Cubic Pt7Pd from first principles

This crystal was built from Pt7Ag (Fm-3m) by replacing Ag by Pd.

The geometry is from r2SCAN (our DFT code, 500 eV cutoff) under symmetry constraints. Single-point runs followed with the hybrid HSE06 (our DFT code). Values from PBEsol (our DFT code) follow a separate relaxation.

Computing times, on virtual CPUs of a shared Intel Xeon server
Method | k-points | One run
r2SCAN (our DFT code) | 8×8×8 | 72 s on 1 CPU
PBEsol (our DFT code) | 8×8×8 | 38 s on 1 CPU
TM (VASP) | 8×8×8 | not given
HSE06 (our DFT code) | 7×7×7 | 68 s on 8 CPUs
One run is the wall time to compute the 8-atom cell from scratch, at fixed geometry with those k-points, plus any analysis of its bands, orbitals and charges, which differs between methods.

The resistivity is only the part that phonons cause in a perfect, ordered crystal, by the Boltzmann equation with harmonic phonons and no thermal expansion. In tests, half of 74 compounds measured 1.1 to 2 times r2SCAN's value, or 1.2 to 2.1 times PBEsol's, in part from their defects. A quarter measured more, carbides often several times as much, and a few about a third less than was computed. Spin-orbit coupling is left out, and can matter with Pt: in tests with Ta, W, Re, Ir and Pt, leaving it out put the resistivity 4 to 36% low. HSE06 tends to make a metal's bands too wide and its moments too large, so a GGA is often nearer to measurement. The density of states is a broadened average over interpolated bands, and can be 20% or more from the value at the Fermi level itself.

{"space_group": "Fm-3m (No. 225)", "abc_angstrom": [7.867, 7.867, 7.867], "angles": [90, 90, 90], "sites": [["Pd", "4b", 0, 0, 0.5], ["Pt", "4a", 0, 0, 0], ["Pt", "24d", 0, 0.25, 0.25]]}

Property | Method and value
Formation energy (eV/atom) | r2SCAN gives −0.015, PBEsol gives −0.015
Volume per atom (Å³) | r2SCAN gives 15.22, PBEsol gives 14.95
Resistivity from phonons at 300 K (mean over directions), in μΩ cm | r2SCAN gives 11.4, PBEsol gives 9.1
Bulk modulus (GPa) | PBEsol gives 279
Density of states at E_F (states/eV per atom) | r2SCAN gives 1.81, HSE06 gives 1.21, PBEsol gives 1.83

It has no band gap in r2SCAN, and the states at the Fermi level are mainly Pt d. It has none in HSE06 either.

At 0 K, r2SCAN finds no imaginary vibration in a supercell of 64 atoms.